Relaxed structures: CaPbMo2O8

In CaPbMo2O8, one Mo atom in 4 (site 1 of 2) was replaced by V, Nb or Ta. All runs used one cell of 24 atoms, in which the atoms and the lattice relaxed.

V substituting for Mo (site 1 of 2) in CaPbMo2O8 (I-4), 1 in 4, relaxed in PBEsol:
24
Lattice="-2.6266 -2.6254 -5.7081 2.6266 2.6254 -5.7081 5.2599 -5.2576 0" pbc="T T T"
O 3.927 -3.351 -9.515
O 1.333 -1.906 -9.515
Mo 0.029 -2.631 -8.565
Mo 5.231 -2.627 -8.565
O 0.786 -3.901 -7.568
O 5.958 -3.935 -7.609
O 4.474 -1.357 -7.568
O -0.698 -1.322 -7.609
O 3.459 -3.884 -6.658
O 1.801 -1.374 -6.658
Mo 2.63 -2.629 -5.71
Ca 0 0 -5.687
O 6.681 -3.445 -4.768
O -1.421 -1.813 -4.768
O 1.384 -3.45 -4.746
O 3.876 -1.808 -4.746
O 3.886 -4.488 -3.848
O 1.373 -0.769 -3.848
Pb 5.306 -2.715 -2.856
Pb -0.046 -2.542 -2.856
O 4.456 -4.056 -0.946
O 0.804 -1.202 -0.946
Ca 2.63 -2.629 -0.024
V 0 0 -0.001

V substituting for Mo (site 1 of 2) in CaPbMo2O8 (I-4), 1 in 4, relaxed in r2SCAN+rVV10:
24
Lattice="-2.6247 -2.6224 -5.7058 2.6247 2.6224 -5.7058 5.2542 -5.2496 0" pbc="T T T"
O 3.924 -3.351 -9.509
O 1.331 -1.898 -9.509
Mo 0.03 -2.627 -8.563
Mo 5.225 -2.622 -8.563
O 0.79 -3.893 -7.567
O 5.956 -3.927 -7.607
O 4.464 -1.356 -7.567
O -0.701 -1.323 -7.607
O 3.455 -3.878 -6.653
O 1.799 -1.371 -6.653
Mo 2.627 -2.625 -5.706
Ca 0 0 -5.685
O 6.674 -3.44 -4.766
O -1.42 -1.81 -4.766
O 1.381 -3.447 -4.745
O 3.873 -1.803 -4.745
O 3.879 -4.476 -3.845
O 1.375 -0.773 -3.845
Pb 5.301 -2.711 -2.854
Pb -0.047 -2.538 -2.854
O 4.451 -4.049 -0.946
O 0.804 -1.201 -0.946
Ca 2.627 -2.625 -0.023
V 0 0 -0.001

Nb substituting for Mo (site 1 of 2) in CaPbMo2O8 (I-4), 1 in 4, relaxed in PBEsol:
24
Lattice="-2.6608 -2.6483 -5.6863 2.6608 2.6483 -5.6863 5.296 -5.271 0" pbc="T T T"
Nb 0 0 -11.339
O 4.052 -3.426 -9.529
O 1.244 -1.845 -9.529
O 0.792 -3.873 -7.574
O 4.504 -1.398 -7.574
O 6.081 -3.886 -7.524
O -0.785 -1.385 -7.524
O 3.49 -3.882 -6.643
O 1.806 -1.389 -6.643
Mo 2.648 -2.636 -5.694
Ca 0 0 -5.646
O 1.401 -3.481 -4.746
O 6.648 -3.519 -4.663
O -1.352 -1.752 -4.663
O 3.895 -1.79 -4.746
O 3.909 -4.46 -3.829
O 1.387 -0.811 -3.829
Mo 2.655 -5.29 -2.864
Mo 2.641 0.019 -2.864
Pb 5.308 -2.69 -2.836
Pb -0.012 -2.581 -2.836
O 4.427 -3.972 -0.978
O 0.869 -1.299 -0.978
Ca 2.648 -2.636 -0.047

Nb substituting for Mo (site 1 of 2) in CaPbMo2O8 (I-4), 1 in 4, relaxed in r2SCAN+rVV10:
24
Lattice="-2.6573 -2.6458 -5.6852 2.6573 2.6458 -5.6852 5.2921 -5.2691 0" pbc="T T T"
Nb 0 0 -11.342
O 4.05 -3.425 -9.523
O 1.242 -1.844 -9.523
O 0.798 -3.872 -7.57
O 4.494 -1.397 -7.57
O 6.08 -3.882 -7.525
O -0.788 -1.387 -7.525
O 3.49 -3.88 -6.64
O 1.802 -1.39 -6.64
Mo 2.646 -2.635 -5.693
Ca 0 0 -5.648
O 1.401 -3.482 -4.747
O 6.64 -3.516 -4.666
O -1.348 -1.753 -4.666
O 3.891 -1.788 -4.747
O 3.902 -4.453 -3.826
O 1.39 -0.816 -3.826
Mo 2.652 -5.284 -2.859
Mo 2.64 0.014 -2.859
Pb 5.305 -2.689 -2.837
Pb -0.013 -2.58 -2.837
O 4.423 -3.968 -0.982
O 0.869 -1.302 -0.982
Ca 2.646 -2.635 -0.042

Ta substituting for Mo (site 1 of 2) in CaPbMo2O8 (I-4), 1 in 4, relaxed in PBEsol:
24
Lattice="-2.6616 -2.6493 -5.6841 2.6616 2.6493 -5.6841 5.2965 -5.2717 0" pbc="T T T"
Ta 0 0 -11.331
O 4.06 -3.43 -9.53
O 1.237 -1.842 -9.53
O 0.794 -3.87 -7.573
O 4.503 -1.402 -7.573
O 6.085 -3.886 -7.518
O -0.789 -1.386 -7.518
O 3.491 -3.883 -6.641
O 1.805 -1.389 -6.641
Mo 2.648 -2.636 -5.692
Ca 0 0 -5.641
O 1.4 -3.482 -4.745
O 6.648 -3.524 -4.654
O 3.897 -1.79 -4.745
O -1.352 -1.748 -4.654
O 3.909 -4.457 -3.827
O 1.387 -0.815 -3.827
Mo 2.658 -5.293 -2.863
Mo 2.638 0.021 -2.863
Pb 5.307 -2.69 -2.834
Pb -0.01 -2.582 -2.834
O 4.422 -3.976 -0.982
O 0.874 -1.296 -0.982
Ca 2.648 -2.636 -0.051

Ta substituting for Mo (site 1 of 2) in CaPbMo2O8 (I-4), 1 in 4, relaxed in r2SCAN+rVV10:
24
Lattice="-2.6585 -2.6459 -5.684 2.6585 2.6459 -5.684 5.292 -5.2667 0" pbc="T T T"
Ta 0 0 -11.335
O 4.055 -3.426 -9.525
O 1.237 -1.841 -9.525
O 0.798 -3.868 -7.571
O 4.494 -1.399 -7.571
O 6.082 -3.88 -7.521
O -0.79 -1.387 -7.521
O 3.49 -3.878 -6.639
O 1.802 -1.389 -6.639
Mo 2.646 -2.633 -5.691
Ca 0 0 -5.644
O 1.4 -3.481 -4.746
O 6.642 -3.517 -4.66
O 3.892 -1.785 -4.746
O -1.35 -1.749 -4.66
O 3.903 -4.448 -3.825
O 1.389 -0.819 -3.825
Mo 2.654 -5.283 -2.86
Mo 2.638 0.016 -2.86
Pb 5.304 -2.687 -2.835
Pb -0.012 -2.58 -2.835
O 4.421 -3.97 -0.984
O 0.871 -1.297 -0.984
Ca 2.646 -2.633 -0.046
